Monoclinic Si5Ge3Sn2 from first principles

The starting structure is that of Si (Fd-3m), with 1/5 of the Si replaced by Sn and 3/10 of the Si replaced by Ge in one ordered arrangement.

The geometry is from r2SCAN (VASP, 500 eV cutoff) under symmetry constraints. Single-point runs followed with the hybrid HSE06@PBE (GPAW). Values from PBEsol (GPAW) and the machine-learned potential SevenNet-0 follow a separate relaxation.

Computing times, on virtual CPUs of a shared Intel Xeon server
Method | k-points | One run
r2SCAN (VASP) | 6×6×6 | not given
r2SCAN (GPAW) | 6×6×6 | 12 min on 8 CPUs
PBEsol (GPAW) | 6×6×6 | 3.7 min on 8 CPUs
mBJ (VASP) | 6×6×6 | not given
HSE06@PBE (GPAW) | 4×4×4 | 9.2 min on 6 CPUs
SevenNet-0 | n/a | under 1 s on 1 CPU
One run is the wall time to compute the 10-atom cell from scratch, at fixed geometry with those k-points, plus any analysis of its bands, orbitals and charges, which differs between methods.

Property | Method and value
Band gap (eV) | r2SCAN gives 0.30, HSE06@PBE gives 0.61, PBEsol gives 0.04
Formation energy (eV/atom) | r2SCAN gives 0.071, PBEsol gives 0.064, SevenNet-0 gives 0.046
Volume per atom (Å³) | r2SCAN gives 23.38, PBEsol gives 23.32, SevenNet-0 gives 23.94
Bulk modulus (GPa) | SevenNet-0 gives 58
Harmonic-mean electron mass (m_e) | r2SCAN gives 0.241
Harmonic-mean hole mass (m_e) | r2SCAN gives 0.15

In r2SCAN the gap is indirect; the valence edge is mainly Ge p and Sn p. The tight-binding model GFN1-xTB disagrees on the bulk modulus, giving 78 GPa.

At 0 K, SevenNet-0 finds no imaginary vibration in a supercell of 80 atoms. In r2SCAN it is unstable against its elements.

Monoclinic, Cm (No. 8), with a = 13.418 Å, b = 4.039 Å, c = 9.902 Å, β = 119.4°
Si 2a (0.6006, 0, 0.627), 2a (0.0044, 0, 0.497), 2a (0.3870, 0, 0.850), 2a (0.7991, 0, 0.710), 2a (0.3983, 0, 0.096)
Ge 2a (0.8190, 0, 0.481), 2a (0.2072, 0, 0.050), 2a (0.9880, 0, 0.243)
Sn 2a (0.2044, 0, 0.312), 2a (0.5919, 0, 0.884)